SrAu2Cd (R-3m)

SrAu2Cd was built from SrAu2In (R-3m) by replacing In by Cd.

How was it computed?
Structure relaxed by r2SCAN in our DFT code. Relaxed separately: the hybrid HSE06 (our DFT code).

Computing times, on virtual CPUs of a shared AMD EPYC server
Method | k-points | One run
r2SCAN (our DFT code) | 9×9×9 | 47 s on 1 CPU
SCAN (VASP) | 9×9×9 | not given
HSE06 (our DFT code) | 7×7×7 | 36 s on 4 CPUs
One run is the wall time to compute the 4-atom cell from scratch, at fixed geometry with those k-points, plus any analysis of its bands, orbitals and charges, which differs between methods.

The plasma energy is the unscreened one, from the bands' slopes on the Fermi surface, which was sampled on a fine grid of its own, and not on the k-mesh. It is not the plasmon's energy, which is shifted by transitions between bands. Among metals that have been measured, Drude fits to optical data mostly come within 10% of such values for simple and noble metals. They are up to about 40% lower for transition metals and their compounds, and lower still for strongly correlated ones. The mean over directions is a root mean square, and can be far from the value in any one direction: here the values in the basal plane and along c differ by a factor of up to 1.8. Spin-orbit coupling can matter with Au: in tests on metals with 5d elements, it lowered the plasma energy by 5% typically and 17% at most. The resistivity is only the part that phonons cause in a perfect, ordered crystal, by the Boltzmann equation with harmonic phonons and no thermal expansion. In tests, half of 74 compounds measured 1.1 to 2 times r2SCAN's value, or 1.2 to 2.1 times PBEsol's, in part from their defects. A quarter measured more, carbides often several times as much, and a few about a third less than was computed. Spin-orbit coupling is left out, and can matter with Au: in tests with Ta, W, Re, Ir and Pt, leaving it out put the resistivity 4 to 36% low. The mean over directions is the inverse of the mean conductivity, and is near a polycrystal's value. HSE06 tends to make a metal's bands too wide and its moments too large, so a GGA is often nearer to measurement.

Where are the atoms?
Trigonal, R-3m (No. 166, hexagonal axes), with a = 4.769 Å, c = 15.203 Å
Sr 3a (0, 0, 0)
Cd 3b (0, 0, 1/2)
Au 6c (0, 0, 0.2115)

What does the calculation predict?
Formation energy (eV/atom): r2SCAN gives −0.608, HSE06 gives −0.538
Volume per atom (Å³): r2SCAN gives 24.96, HSE06 gives 25.45
Resistivity from phonons at 300 K (mean over directions), in μΩ cm: r2SCAN gives 12.4
Drude plasma energy (mean over directions), in eV: r2SCAN gives 5.90

It has no band gap in r2SCAN. It has none in HSE06 either. SOGGA11 in the program VASP disagrees on the volume per atom, giving 27.34 Å³. GAM in the program VASP has no result, as it relaxes the parent to another structure.

What is known of its stability?
At 0 K, r2SCAN finds no imaginary vibration in a supercell of 108 atoms.